Relaxed structures: Ba3W2O9

In Ba3W2O9, one Ba atom in 12 (site 1 of 2) was replaced by Ca or Sr. All runs used one cell of 56 atoms, in which the atoms and the lattice relaxed.

Ba3W2O9 (R-3m), relaxed in r2SCAN+SOC:
{"group": "R-3m", "cell": {"a": 5.74, "c": 20.9}, "sites": [["Ba", "3a", 0, 0, 0], ["Ba", "6c", 0, 0, 0.2122], ["O", "9e", 0, 0.5, 0], ["O", "18h", 0.0165, 0.5083, 0.2291], ["W", "6c", 0, 0, 0.3944]]}

Ca substituting for Ba (site 1 of 2) in Ba3W2O9 (R-3m), 1 in 12, relaxed in HSE06:
{"group": "R-3m", "cell": {"a": 11.401, "c": 20.943}, "sites": [["Ba", "6c", 0, 0, 0.2121], ["Ba", "9e", 0, 0.5, 0], ["Ba", "18h", 0.0004, 0.5002, 0.7878], ["Ca", "3a", 0, 0, 0], ["O", "18f", 0, 0.2473, 0], ["O", "18h", 0.0792, 0.1584, 0.4369], ["O", "18h", 0.0839, 0.1678, 0.6667], ["O", "18h", 0.0844, 0.1688, 0.8988], ["O", "36i", 0.0099, 0.257, 0.7705], ["W", "6c", 0, 0, 0.394], ["W", "18h", 0.0033, 0.5017, 0.6063]]}

Ca substituting for Ba (site 1 of 2) in Ba3W2O9 (R-3m), 1 in 12, relaxed in PBEsol:
{"group": "R-3m", "cell": {"a": 11.34, "c": 20.722}, "sites": [["Ba", "6c", 0, 0, 0.2114], ["Ba", "9e", 0, 0.5, 0], ["Ba", "18h", 0.0004, 0.5002, 0.7881], ["Ca", "3a", 0, 0, 0], ["O", "18f", 0, 0.2478, 0], ["O", "18h", 0.0803, 0.1606, 0.4383], ["O", "18h", 0.0834, 0.1668, 0.8976], ["O", "18h", 0.0839, 0.1678, 0.6667], ["O", "36i", 0.0076, 0.2554, 0.7719], ["W", "6c", 0, 0, 0.3945], ["W", "18h", 0.0029, 0.5015, 0.6057]]}

Ca substituting for Ba (site 1 of 2) in Ba3W2O9 (R-3m), 1 in 12, relaxed in r2SCAN:
{"group": "R-3m", "cell": {"a": 11.423, "c": 20.901}, "sites": [["Ba", "6c", 0, 0, 0.2118], ["Ba", "9e", 0, 0.5, 0], ["Ba", "18h", 0.0004, 0.5002, 0.788], ["Ca", "3a", 0, 0, 0], ["O", "18f", 0, 0.2473, 0], ["O", "18h", 0.0795, 0.159, 0.4376], ["O", "18h", 0.0839, 0.1679, 0.6667], ["O", "18h", 0.084, 0.168, 0.8983], ["O", "36i", 0.0094, 0.2566, 0.7711], ["W", "6c", 0, 0, 0.3943], ["W", "18h", 0.0034, 0.5017, 0.606]]}

Ca substituting for Ba (site 1 of 2) in Ba3W2O9 (R-3m), 1 in 12, relaxed in r2SCAN+SOC:
{"group": "R-3m", "cell": {"a": 11.419, "c": 20.899}, "sites": [["Ba", "6c", 0, 0, 0.2118], ["Ba", "9e", 0, 0.5, 0], ["Ba", "18h", 0.0004, 0.5002, 0.788], ["Ca", "3a", 0, 0, 0], ["O", "18f", 0, 0.2472, 0], ["O", "18h", 0.0795, 0.159, 0.4376], ["O", "18h", 0.0839, 0.1679, "2/3"], ["O", "18h", 0.084, 0.168, 0.8984], ["O", "36i", 0.0095, 0.2567, 0.7711], ["W", "6c", 0, 0, 0.3943], ["W", "18h", 0.0034, 0.5017, 0.606]]}

Sr substituting for Ba (site 1 of 2) in Ba3W2O9 (R-3m), 1 in 12, relaxed in HSE06:
{"group": "R-3m", "cell": {"a": 11.423, "c": 20.947}, "sites": [["Ba", "6c", 0, 0, 0.2123], ["Ba", "9e", 0, 0.5, 0], ["Ba", "18h", 0.0002, 0.5001, 0.7877], ["O", "18f", 0, 0.248, 0], ["O", "18h", 0.0791, 0.1582, 0.4369], ["O", "18h", 0.0837, 0.1674, 0.6667], ["O", "18h", 0.0857, 0.1715, 0.8977], ["O", "36i", 0.0095, 0.256, 0.7703], ["Sr", "3a", 0, 0, 0], ["W", "6c", 0, 0, 0.394], ["W", "18h", 0.0022, 0.5011, 0.6061]]}

Sr substituting for Ba (site 1 of 2) in Ba3W2O9 (R-3m), 1 in 12, relaxed in PBEsol:
{"group": "R-3m", "cell": {"a": 11.36, "c": 20.729}, "sites": [["Ba", "6c", 0, 0, 0.2117], ["Ba", "9e", 0, 0.5, 0], ["Ba", "18h", 0.0002, 0.5001, 0.7882], ["O", "18f", 0, 0.2482, 0], ["O", "18h", 0.0802, 0.1604, 0.4383], ["O", "18h", 0.0837, 0.1674, 0.6667], ["O", "18h", 0.0847, 0.1694, 0.8963], ["O", "36i", 0.0072, 0.2546, 0.7717], ["Sr", "3a", 0, 0, 0], ["W", "6c", 0, 0, 0.3945], ["W", "18h", 0.0019, 0.501, 0.6055]]}

Sr substituting for Ba (site 1 of 2) in Ba3W2O9 (R-3m), 1 in 12, relaxed in r2SCAN:
{"group": "R-3m", "cell": {"a": 11.445, "c": 20.906}, "sites": [["Ba", "6c", 0, 0, 0.2121], ["Ba", "9e", 0, 0.5, 0], ["Ba", "18h", 0.0002, 0.5001, 0.7879], ["O", "18f", 0, 0.2479, 0], ["O", "18h", 0.0794, 0.1588, 0.4376], ["O", "18h", 0.0837, 0.1675, 0.6666], ["O", "18h", 0.0854, 0.1707, 0.8971], ["O", "36i", 0.0089, 0.2557, 0.771], ["Sr", "3a", 0, 0, 0], ["W", "6c", 0, 0, 0.3943], ["W", "18h", 0.0022, 0.5011, 0.6058]]}

Sr substituting for Ba (site 1 of 2) in Ba3W2O9 (R-3m), 1 in 12, relaxed in r2SCAN+SOC:
{"group": "R-3m", "cell": {"a": 11.441, "c": 20.903}, "sites": [["Ba", "6c", 0, 0, 0.2121], ["Ba", "9e", 0, 0.5, 0], ["Ba", "18h", 0.0002, 0.5001, 0.788], ["O", "18f", 0, 0.2479, 0], ["O", "18h", 0.0794, 0.1588, 0.4376], ["O", "18h", 0.0837, 0.1674, 0.6667], ["O", "18h", 0.0854, 0.1708, 0.8971], ["O", "36i", 0.009, 0.2558, 0.771], ["Sr", "3a", 0, 0, 0], ["W", "6c", 0, 0, 0.3943], ["W", "18h", 0.0022, 0.5011, 0.6058]]}
